Relaxed structures: CdHgSSe

In CdHgSSe, every Hg atom was replaced by Mg, Zn or Pb. Each began in the structure of CdHgSSe, and the atoms and the lattice relaxed within its symmetry.

CdHgSSe (P3m1), relaxed in PBE (GPAW):
{"group": "P3m1", "cell": {"a": 4.313, "c": 7.033}, "sites": [["Cd", "1a", 0, 0, 0.0094], ["Hg", "1b", "1/3", "2/3", 0.491], ["S", "1a", 0, 0, 0.3745], ["Se", "1b", "1/3", "2/3", 0.8768]]}

CdZnSSe (P3m1), relaxed in PBE (GPAW):
{"group": "P3m1", "cell": {"a": 4.085, "c": 6.819}, "sites": [["Cd", "1a", 0, 0, 0.0174], ["S", "1a", 0, 0, 0.3911], ["Se", "1b", "1/3", "2/3", 0.853], ["Zn", "1b", "1/3", "2/3", 0.4902]]}

CdPbSSe (P3m1), unstable to distortion according to a learned potential, relaxed in PBE (GPAW):
{"group": "P3m1", "cell": {"a": 4.413, "c": 7.783}, "sites": [["Cd", "1a", 0, 0, 0.0104], ["Pb", "1b", "1/3", "2/3", 0.4957], ["S", "1a", 0, 0, 0.3442], ["Se", "1b", "1/3", "2/3", 0.9014]]}

CdPbSSe (P3m1), unstable to distortion according to a learned potential, relaxed in r2SCAN (VASP):
{"group": "P3m1", "cell": {"a": 4.358, "c": 7.813}, "sites": [["Cd", "1a", 0, 0, 0.0109], ["Pb", "1b", "1/3", "2/3", 0.4972], ["S", "1a", 0, 0, 0.3421], ["Se", "1b", "1/3", "2/3", 0.9014]]}

CdPbSSe (P3m1), held on the lattice of CdHgSSe, relaxed in PBE (GPAW):
{"group": "P3m1", "cell": {"a": 4.313, "c": 7.033}, "sites": [["Cd", "1a", 0, 0, 0.0007], ["Pb", "1b", "1/3", "2/3", 0.4945], ["S", "1a", 0, 0, 0.3505], ["Se", "1b", "1/3", "2/3", 0.9061]]}
